Relaxed structures: GaAlAs2

In strained GaAlAs2, one Al atom in 9 was replaced by Sn or Hg. All runs used one cell of 36 atoms, in which the atoms and the lattice normal to the strained plane relaxed.

Sn substituting for Al in GaAlAs2 (P3m1), under -0.8% of biaxial strain in the (0001) plane, 1 in 9, relaxed in PBEsol (GPAW):
{"group": "R3m", "cell": {"a": 11.936, "c": 20.069}, "sites": [["Al", "3a", 0, 0, 0.2216], ["Al", "3a", 0, 0, 0.8886], ["Al", "18c", 0.0016, 0.3314, 0.8879], ["As", "3a", 0, 0, 0.0985], ["As", "3a", 0, 0, 0.4238], ["As", "3a", 0, 0, 0.7651], ["As", "9b", 0.2157, 0.4315, 0.2671], ["As", "9b", 0.2219, 0.1109, 0.9314], ["As", "9b", 0.2221, 0.1111, 0.2639], ["As", "18c", 0, 0.3327, 0.0986], ["Ga", "9b", 0.2201, 0.4402, 0.0537], ["Ga", "9b", 0.2217, 0.1109, 0.0551], ["Ga", "9b", 0.2218, 0.4435, 0.3906], ["Sn", "3a", 0, 0, 0.5542]]}

Hg substituting for Al in GaAlAs2 (P3m1), under -0.8% of biaxial strain in the (0001) plane, 1 in 9, relaxed in PBEsol (GPAW):
{"group": "R3m", "cell": {"a": 11.936, "c": 20.059}, "sites": [["Al", "3a", 0, 0, 0.2218], ["Al", "3a", 0, 0, 0.889], ["Al", "18c", 0.0011, 0.3341, 0.2222], ["As", "3a", 0, 0, 0.098], ["As", "3a", 0, 0, 0.425], ["As", "3a", 0, 0, 0.7652], ["As", "9b", 0.2175, 0.4349, 0.2683], ["As", "9b", 0.2216, 0.4431, 0.9293], ["As", "9b", 0.222, 0.444, 0.5981], ["As", "18c", 0.0021, 0.3339, 0.0989], ["Ga", "9b", 0.221, 0.4419, 0.3898], ["Ga", "9b", 0.2218, 0.4437, 0.7218], ["Ga", "9b", 0.2221, 0.1111, 0.3852], ["Hg", "3a", 0, 0, 0.5524]]}
